Relaxed structures: IrCo2Ga3

Hydrostatic pressure was applied to IrCo2Ga3. The atoms and the lattice relaxed at each pressure.

IrCo2Ga3 (P4/mmm), at 3 GPa, spin-polarized, relaxed in PBEsol (VASP):
{"group": "P4/mmm", "cell": {"a": 2.911, "c": 8.566}, "sites": [["Co", "2g", 0, 0, 0.3402], ["Ga", "1d", 0.5, 0.5, 0.5], ["Ga", "2h", 0.5, 0.5, 0.1836], ["Ir", "1a", 0, 0, 0]]}

IrCo2Ga3 (P4/mmm), at 6 GPa, spin-polarized, relaxed in PBEsol (VASP):
{"group": "P4/mmm", "cell": {"a": 2.898, "c": 8.532}, "sites": [["Co", "2g", 0, 0, 0.3403], ["Ga", "1d", 0.5, 0.5, 0.5], ["Ga", "2h", 0.5, 0.5, 0.1839], ["Ir", "1a", 0, 0, 0]]}

IrCo2Ga3 (P4/mmm), at 9 GPa, spin-polarized, relaxed in PBEsol (VASP):
{"group": "P4/mmm", "cell": {"a": 2.886, "c": 8.499}, "sites": [["Co", "2g", 0, 0, 0.3404], ["Ga", "1d", 0.5, 0.5, 0.5], ["Ga", "2h", 0.5, 0.5, 0.1842], ["Ir", "1a", 0, 0, 0]]}

IrCo2Ga3 (P4/mmm), at 9 GPa, spin-polarized, relaxed in r2SCAN (our DFT code):
{"group": "P4/mmm", "cell": {"a": 2.886, "c": 8.591}, "sites": [["Co", "2g", 0, 0, 0.34], ["Ga", "1d", 0.5, 0.5, 0.5], ["Ga", "2h", 0.5, 0.5, 0.1839], ["Ir", "1a", 0, 0, 0]]}
